MgLa2CoCd (P4/mmm)

MgLa2CoCd was built from MgLa2CoAg (P4/mmm) by replacing Ag by Cd.

Method
Structure relaxed by r2SCAN in the program VASP. Also run on that structure: the hybrid HSE06 (VASP). Relaxed separately: PBEsol (VASP) and the machine-learned potential MACE-MPA-0.

Computing times, on virtual CPUs of a shared Intel Xeon server
Method | k-points | One run
r2SCAN (VASP) | 7×7×7 | not given
PBEsol (VASP) | 7×7×7 | not given
SCAN (VASP) | 7×7×7 | not given
mBEEF (VASP) | 7×7×7 | not given
HSE06 (VASP) | 6×6×6 | not given
MACE-MPA-0 | n/a | under 1 s on 1 CPU
PBEsol+DMFT (w2dynamics) | 8×8×8 | 7 min on 8 CPUs
One run is the wall time to compute the 5-atom cell from scratch, at fixed geometry with those k-points, plus any analysis of its bands, orbitals and charges, which differs between methods. HSE06 (VASP) takes its exact exchange from every second k-point along each axis. DMFT's k-points and times are for primitive cells, which can have fewer atoms, and one run covers its bands and all the iterations of its loop.

A machine-learned potential finds that this structure, once disturbed, distorts and gains at least 13 meV per atom. The properties listed below are for a state with no moment on Co. HSE06 tends to make a metal's bands too wide and its moments too large, so a GGA is often nearer to measurement. The density of states is a broadened average over interpolated bands, and can be 20% or more from the value at the Fermi level itself.

Structure
data_MgLa2CoCd
_symmetry_space_group_name_H-M 'P4/mmm'
_symmetry_Int_Tables_number 123
_cell_length_a 5.167
_cell_length_b 5.167
_cell_length_c 5.115
_cell_angle_alpha 90
_cell_angle_beta 90
_cell_angle_gamma 90
loop_
_atom_site_label
_atom_site_fract_x
_atom_site_fract_y
_atom_site_fract_z
Mg1 0 0 0
Co1 0 0 0.5
Cd1 0.5 0.5 0
La1 0 0.5 0.5

Properties
Method | Formation energy (eV/atom) | Volume per atom (Å³) | Bulk modulus (GPa) | Density of states at E_F (states/eV per atom)
r2SCAN | −0.148 | 27.31 | n/a | 0.80
HSE06 | n/a | n/a | n/a | 0.56
PBEsol | −0.155 | 26.34 | n/a | 0.86
MACE-MPA-0 | −0.166 | 28.22 | 39 | n/a

It has no band gap in r2SCAN, and the states at the Fermi level are mainly La d and Co d. It has none in HSE06 either. r2SCAN in the program GPAW has no result, as it didn't converge within the allowed steps. PBEsol in the program GPAW has no result, as it didn't converge within the allowed steps. Dynamical mean-field theory (PBEsol+DMFT in w2dynamics; U = 7.3 eV and J = 0.88 eV on Co d; no 4f states) describes the paramagnet at 600 K. Such results depend on U and J. The paramagnet is a Fermi liquid. It has a mass enhancement of 1.1 and no large unscreened d moment.

Stability
At 0 K, MACE-MPA-0 finds it unstable, with imaginary vibration in a supercell of 40 atoms (down to 38i cm⁻¹).